Relaxed structures: W2MoSiC4

In W2MoSiC4, one C atom in 16 (next to 3 Mo and 1 W) was replaced by B, N or Ge. All runs used one cell of 32 atoms, in which the atoms and the lattice relaxed.

B substituting for C (next to 3 Mo and 1 W) in W2MoSiC4 (P3m1), 1 in 16, relaxed in r2SCAN:
{"group": "P3m1", "cell": {"a": 6.278, "c": 11.417}, "sites": [["B", "1a", 0, 0, 0.762], ["C", "1b", "1/3", "2/3", 0.0168], ["C", "1b", "1/3", "2/3", 0.4835], ["C", "1c", "2/3", "1/3", 0.2281], ["C", "3d", 0.0138, 0.5069, 0.7411], ["C", "3d", 0.1635, 0.327, 0.2328], ["C", "3d", 0.324, 0.162, 0.4868], ["C", "3d", 0.3313, 0.1656, 0.0137], ["Mo", "1b", "1/3", "2/3", 0.8296], ["Mo", "3d", 0.3587, 0.1793, 0.8267], ["Si", "1c", "2/3", "1/3", 0.0562], ["Si", "3d", 0.166, 0.3321, 0.0601], ["W", "1a", 0, 0, 0.5768], ["W", "1b", "1/3", "2/3", 0.3109], ["W", "3d", 0.3396, 0.1698, 0.3129], ["W", "3d", 0.5005, 0.0011, 0.5685]]}

B substituting for C (next to 3 Mo and 1 W) in W2MoSiC4 (P3m1), 1 in 16, relaxed in PBEsol:
{"group": "P3m1", "cell": {"a": 6.234, "c": 11.424}, "sites": [["B", "1a", 0, 0, 0.7646], ["C", "1b", "1/3", "2/3", 0.0161], ["C", "1b", "1/3", "2/3", 0.4829], ["C", "1c", "2/3", "1/3", 0.2259], ["C", "3d", 0.0159, 0.5079, 0.7412], ["C", "3d", 0.1627, 0.3253, 0.2318], ["C", "3d", 0.321, 0.1605, 0.4873], ["C", "3d", 0.331, 0.1655, 0.0117], ["Mo", "1b", "1/3", "2/3", 0.8315], ["Mo", "3d", 0.3597, 0.1799, 0.8271], ["Si", "1c", "2/3", "1/3", 0.0555], ["Si", "3d", 0.1659, 0.3318, 0.0598], ["W", "1a", 0, 0, 0.5797], ["W", "1b", "1/3", "2/3", 0.3105], ["W", "3d", 0.341, 0.1705, 0.3137], ["W", "3d", 0.5008, 0.0016, 0.5691]]}

B substituting for C (next to 3 Mo and 1 W) in W2MoSiC4 (P3m1), 1 in 16, relaxed in r2SCAN+SOC:
{"group": "P3m1", "cell": {"a": 6.276, "c": 11.422}, "sites": [["B", "1a", 0, 0, 0.7614], ["C", "1b", "1/3", "2/3", 0.0164], ["C", "1b", "1/3", "2/3", 0.4836], ["C", "1c", "2/3", "1/3", 0.2282], ["C", "3d", 0.013, 0.5065, 0.7413], ["C", "3d", 0.1636, 0.3273, 0.2326], ["C", "3d", 0.3248, 0.1624, 0.4868], ["C", "3d", 0.3313, 0.1656, 0.0138], ["Mo", "1b", "1/3", "2/3", 0.8292], ["Mo", "3d", 0.3585, 0.1793, 0.827], ["Si", "1c", "2/3", "1/3", 0.0564], ["Si", "3d", 0.1661, 0.3322, 0.0602], ["W", "1a", 0, 0, 0.5763], ["W", "1b", "1/3", "2/3", 0.3111], ["W", "3d", 0.3393, 0.1697, 0.3129], ["W", "3d", 0.5004, 0.0009, 0.5685]]}

N substituting for C (next to 3 Mo and 1 W) in W2MoSiC4 (P3m1), 1 in 16, relaxed in r2SCAN:
{"group": "P3m1", "cell": {"a": 6.244, "c": 11.445}, "sites": [["C", "1b", "1/3", "2/3", 0.0146], ["C", "1b", "1/3", "2/3", 0.4902], ["C", "1c", "2/3", "1/3", 0.2316], ["C", "3d", 0.0009, 0.5005, 0.7467], ["C", "3d", 0.1684, 0.3369, 0.231], ["C", "3d", 0.3338, 0.1669, 0.4849], ["C", "3d", 0.3341, 0.167, 0.0137], ["Mo", "1b", "1/3", "2/3", 0.8299], ["Mo", "3d", 0.3221, 0.161, 0.8269], ["N", "1a", 0, 0, 0.7368], ["Si", "1c", "2/3", "1/3", 0.06], ["Si", "3d", 0.1665, 0.333, 0.0593], ["W", "1a", 0, 0, 0.5687], ["W", "1b", "1/3", "2/3", 0.316], ["W", "3d", 0.3312, 0.1656, 0.312], ["W", "3d", 0.5018, 0.0036, 0.5736]]}

N substituting for C (next to 3 Mo and 1 W) in W2MoSiC4 (P3m1), 1 in 16, relaxed in PBEsol:
{"group": "P3m1", "cell": {"a": 6.196, "c": 11.471}, "sites": [["C", "1b", "1/3", "2/3", 0.0127], ["C", "1b", "1/3", "2/3", 0.4898], ["C", "1c", "2/3", "1/3", 0.2301], ["C", "3d", 0.0004, 0.5002, 0.7465], ["C", "3d", 0.1681, 0.3363, 0.2297], ["C", "3d", 0.3325, 0.1663, 0.4853], ["C", "3d", 0.334, 0.167, 0.012], ["Mo", "1b", "1/3", "2/3", 0.8303], ["Mo", "3d", 0.3236, 0.1618, 0.8282], ["N", "1a", 0, 0, 0.7392], ["Si", "1c", "2/3", "1/3", 0.0596], ["Si", "3d", 0.1665, 0.333, 0.0593], ["W", "1a", 0, 0, 0.5716], ["W", "1b", "1/3", "2/3", 0.316], ["W", "3d", 0.3319, 0.166, 0.3124], ["W", "3d", 0.5015, 0.0031, 0.5742]]}

N substituting for C (next to 3 Mo and 1 W) in W2MoSiC4 (P3m1), 1 in 16, relaxed in r2SCAN+SOC:
{"group": "P3m1", "cell": {"a": 6.244, "c": 11.443}, "sites": [["C", "1b", "1/3", "2/3", 0.0145], ["C", "1b", "1/3", "2/3", 0.49], ["C", "1c", "2/3", "1/3", 0.2314], ["C", "3d", 0.0008, 0.5004, 0.7467], ["C", "3d", 0.1682, 0.3364, 0.231], ["C", "3d", 0.3334, 0.1667, 0.4851], ["C", "3d", 0.334, 0.167, 0.0137], ["Mo", "1b", "1/3", "2/3", 0.8296], ["Mo", "3d", 0.3224, 0.1612, 0.8269], ["N", "1a", 0, 0, 0.7371], ["Si", "1c", "2/3", "1/3", 0.06], ["Si", "3d", 0.1665, 0.333, 0.0594], ["W", "1a", 0, 0, 0.5689], ["W", "1b", "1/3", "2/3", 0.3158], ["W", "3d", 0.3316, 0.1658, 0.312], ["W", "3d", 0.5018, 0.0035, 0.5734]]}

Ge substituting for C (next to 3 Mo and 1 W) in W2MoSiC4 (P3m1), 1 in 16, relaxed in r2SCAN:
{"group": "P3m1", "cell": {"a": 6.295, "c": 11.64}, "sites": [["C", "1b", "1/3", "2/3", 0.0131], ["C", "1b", "1/3", "2/3", 0.4875], ["C", "1c", "2/3", "1/3", 0.2373], ["C", "3d", 0.0112, 0.5056, 0.7475], ["C", "3d", 0.1721, 0.3442, 0.2291], ["C", "3d", 0.3322, 0.1661, 0.0207], ["C", "3d", 0.3709, 0.1854, 0.4848], ["Ge", "1a", 0, 0, 0.7168], ["Mo", "1b", "1/3", "2/3", 0.8286], ["Mo", "3d", 0.3837, 0.1918, 0.8401], ["Si", "1c", "2/3", "1/3", 0.0688], ["Si", "3d", 0.168, 0.3361, 0.0623], ["W", "1a", 0, 0, 0.504], ["W", "1b", "1/3", "2/3", 0.3129], ["W", "3d", 0.0041, 0.502, 0.5759], ["W", "3d", 0.3205, 0.1602, 0.3139]]}

Ge substituting for C (next to 3 Mo and 1 W) in W2MoSiC4 (P3m1), 1 in 16, relaxed in PBEsol:
{"group": "P3m1", "cell": {"a": 6.217, "c": 11.719}, "sites": [["C", "1b", "1/3", "2/3", 0.0123], ["C", "1b", "1/3", "2/3", 0.4898], ["C", "1c", "2/3", "1/3", 0.234], ["C", "3d", 0.0093, 0.5047, 0.7489], ["C", "3d", 0.1727, 0.3454, 0.2278], ["C", "3d", 0.3319, 0.1659, 0.0187], ["C", "3d", 0.3746, 0.1873, 0.484], ["Ge", "1a", 0, 0, 0.712], ["Mo", "1b", "1/3", "2/3", 0.8322], ["Mo", "3d", 0.3753, 0.1877, 0.8411], ["Si", "1c", "2/3", "1/3", 0.0668], ["Si", "3d", 0.1681, 0.3362, 0.0628], ["W", "1a", 0, 0, 0.5024], ["W", "1b", "1/3", "2/3", 0.316], ["W", "3d", 0.0029, 0.5015, 0.5785], ["W", "3d", 0.3224, 0.1612, 0.3138]]}

Ge substituting for C (next to 3 Mo and 1 W) in W2MoSiC4 (P3m1), 1 in 16, relaxed in r2SCAN+SOC:
{"group": "P3m1", "cell": {"a": 6.297, "c": 11.635}, "sites": [["C", "1b", "1/3", "2/3", 0.0131], ["C", "1b", "1/3", "2/3", 0.4875], ["C", "1c", "2/3", "1/3", 0.2376], ["C", "3d", 0.0112, 0.5056, 0.7474], ["C", "3d", 0.172, 0.3441, 0.2292], ["C", "3d", 0.3323, 0.1662, 0.0208], ["C", "3d", 0.3706, 0.1853, 0.4847], ["Ge", "1a", 0, 0, 0.7172], ["Mo", "1b", "1/3", "2/3", 0.8282], ["Mo", "3d", 0.3841, 0.192, 0.8401], ["Si", "1c", "2/3", "1/3", 0.0691], ["Si", "3d", 0.1681, 0.3362, 0.0622], ["W", "1a", 0, 0, 0.5041], ["W", "1b", "1/3", "2/3", 0.3128], ["W", "3d", 0.0039, 0.5019, 0.5758], ["W", "3d", 0.3201, 0.16, 0.3139]]}
